Crystal record: Ca3Sc2ZrO9 (P-3m1)

Ca3Sc2ZrO9 was derived from Ba3Sc2ZrO9 (P-3m1) by replacing Ba by Ca.

Structure relaxed by r2SCAN in the program VASP. Relaxed separately: the machine-learned potential MACE-MPA-0.

Computing times, on virtual CPUs of a shared Intel Xeon server
Method | k-points | One run
r2SCAN (VASP) | 6×6×4 | not given
r2SCAN (GPAW) | 6×6×4 | 48 min on 8 CPUs
TM (VASP) | 6×6×4 | not given
MACE-MPA-0 | n/a | under 1 s on 1 CPU
One run is the wall time to compute the 15-atom cell from scratch, at fixed geometry with those k-points, plus any analysis of its bands, orbitals and charges, which differs between methods.

A machine-learned potential finds that this structure, once disturbed, distorts and gains at least 108 meV per atom. The density of states is a broadened average over interpolated bands, and can be 20% or more from the value at the Fermi level itself.

The crystal is trigonal (P-3m1). Its primitive cell in POSCAR format:
Ca3Sc2ZrO9
1.0
5.7532 0 0
-2.8766 4.9824 0
0 0 7.2087
O Sc Zr Ca
9 2 1 3
Direct
0.5 0 0
0 0.5 0
0.5 0.5 0
0.1607 0.8393 0.6792
0.8393 0.1607 0.3208
0.1607 0.3215 0.6792
0.8393 0.6785 0.3208
0.6785 0.8393 0.6792
0.3215 0.1607 0.3208
0.3333 0.6667 0.8255
0.6667 0.3333 0.1745
0 0 0.5
0 0 0
0.3333 0.6667 0.2596
0.6667 0.3333 0.7404

Formation energy (eV/atom): r2SCAN gives −3.095, MACE-MPA-0 gives −2.972
Volume per atom (Å³): r2SCAN gives 13.78, MACE-MPA-0 gives 14.04
Density of states within 0.4 eV of E_F (states/eV per atom): r2SCAN gives 0.72

It has no band gap in r2SCAN, and the states at the Fermi level are mainly O p. The hybrid HSE06 in the program VASP has no result, as it failed a test of convergence.

At 0 K, MACE-MPA-0 finds it unstable, with imaginary vibration at the zone centre (down to 194i cm⁻¹).